Relaxed structures: Ba2Pd3AgSb4

One point defect at a time was put into Ba2Pd3AgSb4: Ba interstitial; H interstitial; B interstitial. The perfect cell has 30 atoms. Its lattice was held, and the atoms relaxed.

A neutral Ba interstitial in Ba2Pd3AgSb4 (P-4m2), 30-atom cell, relaxed in r2SCAN:
31
Lattice="4.7999 4.7999 0 4.7999 -9.5999 0 0 0 -10.8865" pbc="T T T"
Ag 2.4 -2.4 -10.855
Ag 6.878 -2.46 -10.821
Ag 2.722 2.46 -10.821
Pd 4.786 -4.508 -10.677
Pd 4.814 4.508 -10.677
Sb 2.454 0.016 -9.461
Sb 7.146 -0.016 -9.461
Sb 7.2 -4.8 -9.353
Ba 4.759 -2.331 -8.207
Ba 4.841 2.331 -8.207
Ba 4.8 -7.2 -8.119
Pd 2.535 -0.018 -6.795
Pd 7.065 0.018 -6.795
Pd 7.2 -4.8 -6.69
Sb 4.673 -4.654 -5.703
Sb 0.127 -0.146 -5.703
Sb 2.4 -2.4 -5.477
Sb 7.046 -2.387 -5.503
Sb 2.554 2.387 -5.503
Sb 4.8 0 -5.406
Pd 4.8 -7.2 -4.869
Pd 4.742 -2.45 -4.155
Pd 4.857 2.45 -4.155
Ba 5.846 -5.454 -2.739
Ba 8.554 -4.146 -2.739
Ba 2.526 0.008 -2.698
Ba 7.074 -0.008 -2.698
Sb 4.702 -2.364 -1.506
Sb 4.898 2.364 -1.506
Sb 4.8 -7.2 -0.395
Pd 4.8 0 -0.064

A neutral Ba interstitial in Ba2Pd3AgSb4 (P-4m2), 30-atom cell, relaxed in PBEsol:
31
Lattice="4.738 4.738 0 4.738 -9.476 0 0 0 -10.7633" pbc="T T T"
Ag 2.369 -2.369 -10.716
Ag 6.772 -2.419 -10.723
Ag 2.704 2.419 -10.723
Pd 4.698 -4.427 -10.556
Pd 4.778 4.427 -10.556
Sb 2.432 0.026 -9.355
Sb 7.044 -0.026 -9.355
Sb 7.107 -4.738 -9.288
Ba 4.701 -2.303 -8.099
Ba 4.775 2.303 -8.099
Ba 4.738 -7.107 -8.004
Pd 7.107 -4.738 -6.661
Pd 2.498 -0.002 -6.731
Pd 6.978 0.002 -6.731
Sb 4.625 -4.613 -5.642
Sb 0.113 -0.125 -5.642
Sb 2.369 -2.369 -5.434
Sb 6.968 -2.371 -5.434
Sb 2.508 2.371 -5.434
Sb 4.738 0 -5.341
Pd 4.738 -7.107 -4.728
Pd 4.674 -2.421 -4.108
Pd 4.802 2.421 -4.108
Ba 5.752 -5.334 -2.671
Ba 8.462 -4.142 -2.671
Ba 2.468 0.034 -2.694
Ba 7.008 -0.034 -2.694
Sb 4.608 -2.3 -1.5
Sb 4.868 2.3 -1.5
Sb 4.738 -7.107 -0.364
Pd 4.738 0 -0.067

A neutral H interstitial in Ba2Pd3AgSb4 (P-4m2), 30-atom cell, relaxed in r2SCAN:
31
Lattice="4.7999 4.7999 0 4.7999 -9.5999 0 0 0 -10.8865" pbc="T T T"
Ag 7.161 -7.164 -10.875
Ag 2.369 -2.38 -10.876
Ag 7.09 -2.391 -10.875
Pd 4.756 -0.043 -10.872
Pd 4.733 -4.612 -10.828
Sb 7.128 -4.78 -9.41
Sb 2.351 0.022 -9.429
Sb 7.137 0.019 -9.425
Ba 4.742 -7.186 -8.21
Ba 4.739 -2.372 -8.166
Ba 4.735 2.427 -8.201
Pd 7.153 -4.781 -6.702
Pd 2.328 0.031 -6.711
Pd 7.137 0.025 -6.713
Sb 7.139 -7.176 -5.426
Sb 4.741 -4.777 -5.446
Sb 9.541 -4.774 -5.419
Sb 2.328 -2.372 -5.438
Sb 7.149 -2.375 -5.438
Sb 4.736 0.031 -5.441
Pd 4.738 -7.167 -4.15
Pd 4.74 -2.376 -4.181
Pd 4.738 2.428 -4.138
Ba 7.131 -4.777 -2.687
Ba 2.344 0.026 -2.684
Ba 7.141 0.023 -2.702
H 4.741 -9.171 -1.613
Sb 4.732 -2.357 -1.48
Sb 4.731 -7.076 -1.412
Sb 4.756 2.331 -1.422
Pd 9.518 -4.854 -0.041

A neutral H interstitial in Ba2Pd3AgSb4 (P-4m2), 30-atom cell, relaxed in PBEsol:
31
Lattice="4.738 4.738 0 4.738 -9.476 0 0 0 -10.7633" pbc="T T T"
Ag 7.051 -7.073 -10.753
Ag 7.005 -2.352 -10.75
Ag 2.345 -2.33 -10.75
Pd 4.673 -4.594 -10.72
Pd 4.689 -0.049 -10.734
Sb 7.041 -4.712 -9.311
Sb 2.318 0.035 -9.319
Sb 7.047 0.03 -9.325
Ba 4.682 -7.083 -8.106
Ba 4.678 -2.335 -8.066
Ba 4.674 2.409 -8.106
Pd 2.295 0.042 -6.65
Pd 7.046 0.033 -6.658
Pd 7.06 -4.713 -6.646
Sb 7.046 -7.075 -5.357
Sb 4.678 -4.711 -5.381
Sb 2.299 -2.334 -5.376
Sb 7.057 -2.336 -5.376
Sb 4.676 0.04 -5.38
Sb 9.416 -4.705 -5.349
Pd 4.674 -7.071 -4.069
Pd 4.678 -2.336 -4.114
Pd 4.681 2.402 -4.066
Ba 7.025 -4.707 -2.662
Ba 2.33 0.036 -2.661
Ba 7.046 0.033 -2.672
H 4.677 -9.3 -1.669
Sb 4.675 -2.33 -1.457
Sb 4.664 -6.979 -1.385
Sb 4.693 2.317 -1.389
Pd 9.412 -4.72 -0.047

A neutral B interstitial in Ba2Pd3AgSb4 (P-4m2), 30-atom cell, relaxed in r2SCAN:
31
Lattice="4.7999 4.7999 0 4.7999 -9.5999 0 0 0 -10.8865" pbc="T T T"
Pd 4.621 -5.233 -10.825
Sb 7.302 -4.803 -9.545
Sb 2.465 -0.007 -9.432
Sb 7.157 0.059 -9.393
Ba 4.853 -7.201 -8.168
Ba 4.816 -2.396 -8.215
Ba 4.832 2.412 -8.197
Pd 7.203 -4.758 -6.812
Pd 2.432 -4.782 -6.717
Pd 2.444 -0.002 -6.738
Sb 4.832 -4.786 -5.485
Sb 2.451 -2.386 -5.453
Sb 7.232 -2.383 -5.483
Sb 0.014 0.003 -5.52
Sb 4.838 -0.004 -5.457
Sb 2.437 2.426 -5.52
Pd 4.835 -7.197 -4.262
Pd 4.863 -2.407 -4.163
Pd 4.826 2.414 -4.243
Ba 2.471 -4.764 -2.754
Ba 7.2 -4.812 -2.766
Ba 2.434 0.004 -2.783
Sb 4.87 -7.355 -1.594
Sb 4.786 2.436 -1.567
Sb 4.796 -2.228 -1.44
B 5.813 -3.717 -0.082
Pd 0.172 -0.083 -0.071
Ag 2.437 2.306 -0.071
Ag 2.267 -2.368 -0.015
Ag 7.385 -2.249 -0.031
Pd 4.813 0.199 -0.009

A neutral B interstitial in Ba2Pd3AgSb4 (P-4m2), 30-atom cell, relaxed in PBEsol:
31
Lattice="4.738 4.738 0 4.738 -9.476 0 0 0 -10.7633" pbc="T T T"
Pd 4.603 -5.203 -10.683
Sb 7.235 -4.746 -9.432
Sb 2.346 -4.659 -9.297
Sb 2.448 -0.003 -9.33
Ba 4.793 -7.111 -8.065
Ba 4.767 -2.368 -8.125
Ba 4.774 2.381 -8.099
Pd 7.113 -4.701 -6.754
Pd 2.402 -4.723 -6.665
Pd 2.413 -0.003 -6.681
Sb 0.013 0.004 -5.457
Sb 2.403 2.393 -5.456
Sb 4.771 -4.72 -5.424
Sb 2.42 -2.358 -5.394
Sb 7.135 -2.355 -5.42
Sb 4.777 -0.004 -5.398
Pd 4.771 -7.103 -4.191
Pd 4.763 2.384 -4.179
Pd 4.796 -2.372 -4.095
Ba 2.397 0.004 -2.762
Ba 2.439 -4.702 -2.724
Ba 7.09 -4.748 -2.733
Sb 4.795 -7.293 -1.57
Sb 4.705 2.401 -1.548
Sb 4.697 -2.177 -1.43
B 5.74 -3.652 -0.088
Pd 0.17 -0.092 -0.059
Ag 2.383 2.295 -0.064
Ag 2.23 -2.328 -0.026
Ag 7.272 -2.201 -0.031
Pd 4.773 0.184 -0.014
